As2CoNiO6 (P4mm)

This crystal was built from Bi2CoNiO6 (P4mm; itself made from Bi2FeCoO6 by substitution) by replacing Bi by As.

How was it computed?
We optimised the atoms and lattice with plane-wave PBEsol in VASP, keeping the symmetry.

Computing times, on virtual CPUs of a shared server
Method | k-points | One run
PBEsol (VASP) | 9×9×4 | 3 min on 6 CPUs
One run is the wall time to compute the 10-atom cell from scratch, at fixed geometry with those k-points, plus any analysis of its bands, orbitals and charges, which differs between methods.

A machine-learned potential finds that this structure, once disturbed, distorts and gains at least 377 meV per atom. The density of states is a broadened average over interpolated bands, and can be 20% or more from the value at the Fermi level itself. PBEsol often misses the gap of magnetic compounds like this one. The spins were started parallel, and another order may lie lower.

What does the calculation predict?
Formation energy (eV/atom): PBEsol gives −0.762
Spin moment per atom (μB): PBEsol gives 0.13
Volume per atom (Å³): PBEsol gives 10.53
Density of states at E_F (states/eV per atom): PBEsol gives 0.43

It has no band gap in PBEsol, and the states at the Fermi level are mainly Co d, Ni d and O p. The machine-learned potential SevenNet-0 has no result, as it relaxes the crystal to another structure.

Where are the atoms?
data_As2CoNiO6
_symmetry_space_group_name_H-M 'P4mm'
_symmetry_Int_Tables_number 99
_cell_length_a 3.541
_cell_length_b 3.541
_cell_length_c 8.395
_cell_angle_alpha 90
_cell_angle_beta 90
_cell_angle_gamma 90
loop_
_atom_site_label
_atom_site_fract_x
_atom_site_fract_y
_atom_site_fract_z
O1 0.5 0.5 0.1021
O2 0.5 0.5 0.5704
O3 0 0.5 0.3621
O4 0 0.5 0.8646
Co1 0.5 0.5 0.3135
Ni1 0.5 0.5 0.8002
As1 0 0 0.002
As2 0 0 0.5022